Crystal record: Ti3LaB (Pm-3m)

This crystal was derived from Sc3InN (Pm-3m) by replacing In by La, then replacing N by B, then replacing Sc by Ti.

How was it computed?
Structure relaxed by LDA in the program VASP. Also run on that structure: r2SCAN (VASP). Relaxed separately: the machine-learned potential MACE-MPA-0.

Computing times, on virtual CPUs of a shared server
Method | k-points | One run
LDA (VASP) | 8×8×8 | 66 s on 1 CPU
r2SCAN (VASP) | 8×8×8 | 5.7 min on 1 CPU
MACE-MPA-0 | n/a | under 1 s on 1 CPU
One run is the wall time to compute the 5-atom cell from scratch, at fixed geometry with those k-points, plus any analysis of its bands, orbitals and charges, which differs between methods.

A machine-learned potential finds that this structure, once disturbed, distorts and gains at least 19 meV per atom. The density of states is a broadened average over interpolated bands, and can be 20% or more from the value at the Fermi level itself.

Where are the atoms?
data_Ti3LaB
_symmetry_space_group_name_H-M 'Pm-3m'
_symmetry_Int_Tables_number 221
_cell_length_a 4.401
_cell_length_b 4.401
_cell_length_c 4.401
_cell_angle_alpha 90
_cell_angle_beta 90
_cell_angle_gamma 90
loop_
_atom_site_label
_atom_site_fract_x
_atom_site_fract_y
_atom_site_fract_z
B1 0.5 0.5 0.5
Ti1 0 0.5 0.5
La1 0 0 0

What does the calculation predict?
Property | LDA | MACE-MPA-0 | r2SCAN
Formation energy (eV/atom) | 0.088 | 0.089 | n/a
Volume per atom (Å³) | 17.05 | 18.89 | n/a
Bulk modulus (GPa) | n/a | 62 | n/a
Density of states at E_F (states/eV per atom) | 1.43 | n/a | 1.18
Highest phonon at Γ (cm⁻¹) | 551 | 420 | n/a

It has no band gap in LDA, and the states at the Fermi level are mainly Ti d. PBEsol in the program GPAW has no result, as it didn't converge within the allowed steps.

What is known of its stability?
At 0 K, LDA finds it unstable, with imaginary vibration at the zone centre (down to 106i cm⁻¹). In LDA it is unstable against its elements.